Relaxed structures: MoPO4

In MoPO4, one Mo atom in 8 was replaced by V or Mn. All runs used one cell of 48 atoms, in which the atoms and the lattice relaxed.

MoPO4 (Cmcm), spin-polarized, not the ground state, relaxed in r2SCAN+rVV10:
{"group": "Cmcm", "cell": {"a": 5.25, "b": 7.959, "c": 6.663}, "sites": [["Mo", "4a", 0, 0, 0], ["O", "8f", 0, 0.2563, 0.057], ["O", "8g", 0.2431, 0.4716, 0.25], ["P", "4c", 0, 0.3553, 0.25]]}

MoPO4 (Cmcm), spin-polarized, not the ground state, relaxed in HSE06:
{"group": "Cmcm", "cell": {"a": 5.231, "b": 8.085, "c": 6.679}, "sites": [["Mo", "4a", 0, 0, 0], ["O", "8f", 0, 0.2508, 0.0596], ["O", "8g", 0.2435, 0.4644, 0.25], ["P", "4c", 0, 0.35, 0.25]]}

MoPO4 (Cmcm), spin-polarized, not the ground state, relaxed in LC-ωPBE:
{"group": "Cmcm", "cell": {"a": 5.238, "b": 8.037, "c": 6.67}, "sites": [["Mo", "4a", 0, 0, 0], ["O", "8f", 0, 0.2526, 0.0595], ["O", "8g", 0.2432, 0.4665, 0.25], ["P", "4c", 0, 0.3522, 0.25]]}

V substituting for Mo in MoPO4 (Cmcm), 1 in 8, spin-polarized, not the ground state, relaxed in r2SCAN:
{"group": "C2/m", "cell": {"a": 13.274, "b": 10.498, "c": 10.378, "beta": 129.39}, "sites": [["Mo", "2a", 0, 0, 0], ["Mo", "4f", 0.25, 0.25, 0.5], ["Mo", "4h", 0, 0.2508, 0.5], ["Mo", "4i", 0.2496, 0.5, 0.0028], ["O", "4i", 0.0893, 0.5, 0.2387], ["O", "4i", 0.094, 0, 0.7434], ["O", "4i", 0.097, 0.5, 0.748], ["O", "4i", 0.0982, 0, 0.2543], ["O", "8j", 0.1071, 0.3791, 0.4614], ["O", "8j", 0.1093, 0.1215, 0.4695], ["O", "8j", 0.1384, 0.3733, 0.0332], ["O", "8j", 0.1404, 0.1293, 0.0299], ["O", "8j", 0.15, 0.2482, 0.2459], ["O", "8j", 0.1573, 0.2492, 0.7538], ["P", "4i", 0.0478, 0.5, 0.3454], ["P", "4i", 0.0513, 0, 0.3537], ["P", "8j", 0.1967, 0.2507, 0.1461], ["V", "2b", 0, 0.5, 0]]}

V substituting for Mo in MoPO4 (Cmcm), 1 in 8, spin-polarized, not the ground state, relaxed in PBEsol:
{"group": "C2/m", "cell": {"a": 13.185, "b": 10.451, "c": 10.375, "beta": 129.17}, "sites": [["Mo", "2a", 0, 0, 0], ["Mo", "4f", 0.25, 0.25, 0.5], ["Mo", "4h", 0, 0.2511, 0.5], ["Mo", "4i", 0.249, 0.5, 0.002], ["O", "4i", 0.0918, 0.5, 0.24], ["O", "4i", 0.0969, 0, 0.7466], ["O", "4i", 0.0981, 0, 0.2518], ["O", "4i", 0.0988, 0.5, 0.7499], ["O", "8j", 0.1069, 0.3778, 0.4617], ["O", "8j", 0.1083, 0.1226, 0.4677], ["O", "8j", 0.1396, 0.3736, 0.0335], ["O", "8j", 0.1415, 0.1279, 0.0318], ["O", "8j", 0.1506, 0.2485, 0.2484], ["O", "8j", 0.1542, 0.2495, 0.7511], ["P", "4i", 0.0476, 0.5, 0.3441], ["P", "4i", 0.0498, 0, 0.3509], ["P", "8j", 0.1983, 0.2508, 0.1483], ["V", "2b", 0, 0.5, 0]]}

V substituting for Mo in MoPO4 (Cmcm), 1 in 8, spin-polarized, not the ground state, relaxed in r2SCAN+rVV10:
{"group": "C2/m", "cell": {"a": 13.219, "b": 10.499, "c": 10.299, "beta": 129.54}, "sites": [["Mo", "2a", 0, 0, 0], ["Mo", "4f", 0.25, 0.25, 0.5], ["Mo", "4h", 0, 0.2508, 0.5], ["Mo", "4i", 0.2497, 0.5, 0.003], ["O", "4i", 0.0917, 0.5, 0.2415], ["O", "4i", 0.0933, 0, 0.7407], ["O", "4i", 0.0965, 0.5, 0.7458], ["O", "4i", 0.1003, 0, 0.2569], ["O", "8j", 0.1088, 0.3791, 0.4649], ["O", "8j", 0.1112, 0.1214, 0.4732], ["O", "8j", 0.1366, 0.3734, 0.03], ["O", "8j", 0.1386, 0.1294, 0.0262], ["O", "8j", 0.1479, 0.2479, 0.2434], ["O", "8j", 0.1579, 0.2493, 0.7564], ["P", "4i", 0.0492, 0.5, 0.348], ["P", "4i", 0.0528, 0, 0.3565], ["P", "8j", 0.1953, 0.2506, 0.1434], ["V", "2b", 0, 0.5, 0]]}

V substituting for Mo in MoPO4 (Cmcm), 1 in 8, spin-polarized, not the ground state, relaxed in HSE06:
{"group": "C2/m", "cell": {"a": 13.275, "b": 10.46, "c": 10.409, "beta": 129.27}, "sites": [["Mo", "2a", 0, 0, 0], ["Mo", "4f", 0.25, 0.25, 0.5], ["Mo", "4h", 0, 0.2507, 0.5], ["Mo", "4i", 0.2497, 0.5, 0.0025], ["O", "4i", 0.0869, 0.5, 0.2358], ["O", "4i", 0.0947, 0, 0.7461], ["O", "4i", 0.0962, 0, 0.2516], ["O", "4i", 0.0976, 0.5, 0.7505], ["O", "8j", 0.1058, 0.3788, 0.4584], ["O", "8j", 0.1077, 0.1218, 0.4663], ["O", "8j", 0.1399, 0.3734, 0.036], ["O", "8j", 0.142, 0.129, 0.0332], ["O", "8j", 0.152, 0.2484, 0.2486], ["O", "8j", 0.1566, 0.2492, 0.7513], ["P", "4i", 0.0468, 0.5, 0.3434], ["P", "4i", 0.0501, 0, 0.3514], ["P", "8j", 0.1979, 0.2506, 0.1484], ["V", "2b", 0, 0.5, 0]]}

V substituting for Mo in MoPO4 (Cmcm), 1 in 8, spin-polarized, not the ground state, relaxed in LC-ωPBE:
{"group": "C2/m", "cell": {"a": 13.25, "b": 10.471, "c": 10.365, "beta": 129.36}, "sites": [["Mo", "2a", 0, 0, 0], ["Mo", "4f", 0.25, 0.25, 0.5], ["Mo", "4h", 0, 0.2507, 0.5], ["Mo", "4i", 0.2498, 0.5, 0.0028], ["O", "4i", 0.0876, 0.5, 0.2369], ["O", "4i", 0.0938, 0, 0.7441], ["O", "4i", 0.097, 0.5, 0.7492], ["O", "4i", 0.0972, 0, 0.2535], ["O", "8j", 0.1066, 0.379, 0.46], ["O", "8j", 0.1088, 0.1216, 0.4684], ["O", "8j", 0.1387, 0.3735, 0.0343], ["O", "8j", 0.1409, 0.1292, 0.0311], ["O", "8j", 0.1509, 0.2481, 0.2468], ["O", "8j", 0.1576, 0.2492, 0.7531], ["P", "4i", 0.0476, 0.5, 0.345], ["P", "4i", 0.0513, 0, 0.3537], ["P", "8j", 0.1967, 0.2506, 0.1463], ["V", "2b", 0, 0.5, 0]]}

Mn substituting for Mo in MoPO4 (Cmcm), 1 in 8, spin-polarized, not the ground state, relaxed in r2SCAN:
{"group": "C2/m", "cell": {"a": 13.297, "b": 10.525, "c": 10.401, "beta": 129.35}, "sites": [["Mn", "2b", 0, 0.5, 0], ["Mo", "2a", 0, 0, 0], ["Mo", "4f", 0.25, 0.25, 0.5], ["Mo", "4h", 0, 0.2522, 0.5], ["Mo", "4i", 0.2481, 0.5, 0.9991], ["O", "4i", 0.0936, 0.5, 0.7472], ["O", "4i", 0.0951, 0, 0.7477], ["O", "4i", 0.0975, 0, 0.2525], ["O", "4i", 0.098, 0.5, 0.2503], ["O", "8j", 0.1079, 0.1216, 0.4664], ["O", "8j", 0.1088, 0.3786, 0.4664], ["O", "8j", 0.1439, 0.1262, 0.0361], ["O", "8j", 0.1466, 0.3677, 0.0318], ["O", "8j", 0.1522, 0.2526, 0.7508], ["O", "8j", 0.1555, 0.2501, 0.2488], ["P", "4i", 0.0504, 0, 0.3516], ["P", "4i", 0.0519, 0.5, 0.349], ["P", "8j", 0.2018, 0.2501, 0.1481]]}

Mn substituting for Mo in MoPO4 (Cmcm), 1 in 8, spin-polarized, not the ground state, relaxed in PBEsol:
{"group": "C2/m", "cell": {"a": 13.225, "b": 10.48, "c": 10.389, "beta": 129.11}, "sites": [["Mn", "2b", 0, 0.5, 0], ["Mo", "2a", 0, 0, 0], ["Mo", "4f", 0.25, 0.25, 0.5], ["Mo", "4h", 0, 0.2523, 0.5], ["Mo", "4i", 0.2483, 0.5, 0.999], ["O", "4i", 0.0956, 0.5, 0.7494], ["O", "4i", 0.0971, 0, 0.7499], ["O", "4i", 0.0977, 0, 0.2504], ["O", "4i", 0.0982, 0.5, 0.2479], ["O", "8j", 0.1074, 0.1227, 0.4655], ["O", "8j", 0.1083, 0.3775, 0.4653], ["O", "8j", 0.1441, 0.1249, 0.037], ["O", "8j", 0.1473, 0.3683, 0.0323], ["O", "8j", 0.15, 0.2528, 0.7489], ["O", "8j", 0.1558, 0.2503, 0.251], ["P", "4i", 0.0494, 0, 0.3496], ["P", "4i", 0.051, 0.5, 0.3468], ["P", "8j", 0.203, 0.25, 0.1499]]}

Mn substituting for Mo in MoPO4 (Cmcm), 1 in 8, spin-polarized, not the ground state, relaxed in r2SCAN+rVV10:
{"group": "C2/m", "cell": {"a": 13.237, "b": 10.524, "c": 10.326, "beta": 129.51}, "sites": [["Mn", "2b", 0, 0.5, 0], ["Mo", "2a", 0, 0, 0], ["Mo", "4f", 0.25, 0.25, 0.5], ["Mo", "4h", 0, 0.2521, 0.5], ["Mo", "4i", 0.2479, 0.5, 0.999], ["O", "4i", 0.0931, 0.5, 0.7445], ["O", "4i", 0.0947, 0, 0.7452], ["O", "4i", 0.0995, 0, 0.255], ["O", "4i", 0.0999, 0.5, 0.2525], ["O", "8j", 0.1096, 0.1216, 0.4699], ["O", "8j", 0.1106, 0.3787, 0.4698], ["O", "8j", 0.1421, 0.1263, 0.0326], ["O", "8j", 0.1441, 0.3679, 0.0282], ["O", "8j", 0.153, 0.2522, 0.7533], ["O", "8j", 0.1532, 0.2499, 0.2463], ["P", "4i", 0.0516, 0, 0.3542], ["P", "4i", 0.0532, 0.5, 0.3515], ["P", "8j", 0.2001, 0.2502, 0.1454]]}
